Relaxed structures: V2AlO4

Biaxial strain was applied to V2AlO4 in the (001) plane. Positive strain is tensile. The atoms and the rest of the lattice relaxed, so that the only stress is the imposed one.

V2AlO4 (I41/amd), -0.5% biaxial strain in the (001) plane, spin-polarized, relaxed in PBE (Quantum ESPRESSO):
{"group": "I4_1/amd", "origin": 2, "cell": {"a": 5.818, "c": 8.359}, "sites": [["Al", "4a", 0, 0.25, 0.875], ["O", "16h", 0, 0.0007, 0.7505], ["V", "8d", 0, 0, 0.5]]}

V2AlO4 (I41/amd), -1% biaxial strain in the (001) plane, spin-polarized, relaxed in PBE (Quantum ESPRESSO):
{"group": "I4_1/amd", "origin": 2, "cell": {"a": 5.789, "c": 8.397}, "sites": [["Al", "4a", 0, 0.25, 0.875], ["O", "16h", 0, 0.0018, 0.7495], ["V", "8d", 0, 0, 0.5]]}

V2AlO4 (I41/amd), -1.5% biaxial strain in the (001) plane, spin-polarized, relaxed in PBE (Quantum ESPRESSO):
{"group": "I4_1/amd", "origin": 2, "cell": {"a": 5.76, "c": 8.434}, "sites": [["Al", "4a", 0, 0.25, 0.875], ["O", "16h", 0, 0.0029, 0.7485], ["V", "8d", 0, 0, 0.5]]}

V2AlO4 (I41/amd), -1.5% biaxial strain in the (001) plane, other dimensions held, spin-polarized, relaxed in PBE (Quantum ESPRESSO):
{"group": "I4_1/amd", "origin": 2, "cell": {"a": 5.76, "c": 8.321}, "sites": [["Al", "4a", 0, 0.25, 0.875], ["O", "16h", 0, 0.0016, 0.7498], ["V", "8d", 0, 0, 0.5]]}
